Relaxed structures: InBAs2

In InBAs2, a fraction x of the As atoms was replaced by P. Every composition used one cell of 8 atoms with 4 of these sites, and the atoms and the lattice relaxed.

InBP2 (P-4m2), relaxed in PBE (VASP):
{"group": "P-4m2", "cell": {"a": 3.593, "c": 5.6}, "sites": [["B", "1c", 0.5, 0.5, 0.5], ["In", "1a", 0, 0, 0], ["P", "2g", 0, 0.5, 0.3119]]}
